Relaxed structures: Pt3Al

In Pt3Al, a fraction x of the Pt atoms was replaced by Pd. Every composition used one cell of 8 atoms with 6 of these sites, and the atoms and the lattice relaxed.

Pt3Al (Pm-3m), relaxed in WC (GPAW):
{"group": "Pm-3m", "cell": {"a": 3.886}, "sites": [["Al", "1a", 0, 0, 0], ["Pt", "3c", 0, 0.5, 0.5]]}

Pt3Al (Pm-3m), relaxed in MS1 (VASP):
{"group": "Pm-3m", "cell": {"a": 3.854}, "sites": [["Al", "1a", 0, 0, 0], ["Pt", "3c", 0, 0.5, 0.5]]}

PdPt2Al (P4/mmm), relaxed in r2SCAN (VASP):
{"group": "P4/mmm", "cell": {"a": 3.906, "c": 3.841}, "sites": [["Al", "1a", 0, 0, 0], ["Pd", "1c", 0.5, 0.5, 0], ["Pt", "2e", 0, 0.5, 0.5]]}

Pd2PtAl (P4/mmm), relaxed in r2SCAN (VASP):
{"group": "P4/mmm", "cell": {"a": 3.857, "c": 3.924}, "sites": [["Al", "1a", 0, 0, 0], ["Pd", "2e", 0, 0.5, 0.5], ["Pt", "1c", 0.5, 0.5, 0]]}

Pd2PtAl (P4/mmm), relaxed in PBEsol (VASP):
{"group": "P4/mmm", "cell": {"a": 3.838, "c": 3.892}, "sites": [["Al", "1a", 0, 0, 0], ["Pd", "2e", 0, 0.5, 0.5], ["Pt", "1c", 0.5, 0.5, 0]]}

Pd2PtAl (P4/mmm), relaxed in WC (GPAW):
{"group": "P4/mmm", "cell": {"a": 3.852, "c": 3.901}, "sites": [["Al", "1a", 0, 0, 0], ["Pd", "2e", 0, 0.5, 0.5], ["Pt", "1c", 0.5, 0.5, 0]]}

Pd2PtAl (P4/mmm), relaxed in MS1 (VASP):
{"group": "P4/mmm", "cell": {"a": 3.836, "c": 3.876}, "sites": [["Al", "1a", 0, 0, 0], ["Pd", "2e", 0, 0.5, 0.5], ["Pt", "1c", 0.5, 0.5, 0]]}

Pd5PtAl2 (I4/mmm), unstable to distortion according to a learned potential, relaxed in PBEsol (VASP):
{"group": "I4/mmm", "cell": {"a": 5.435, "c": 7.742}, "sites": [["Al", "4c", 0, 0.5, 0], ["Pd", "2a", 0, 0, 0], ["Pd", "8f", 0.25, 0.25, 0.25], ["Pt", "2b", 0, 0, 0.5]]}

Pd3Al (Pm-3m), relaxed in r2SCAN (VASP):
{"group": "Pm-3m", "cell": {"a": 3.875}, "sites": [["Al", "1a", 0, 0, 0], ["Pd", "3c", 0, 0.5, 0.5]]}

Pd3Al (Pm-3m), relaxed in MS1 (VASP):
{"group": "Pm-3m", "cell": {"a": 3.85}, "sites": [["Al", "1a", 0, 0, 0], ["Pd", "3c", 0, 0.5, 0.5]]}
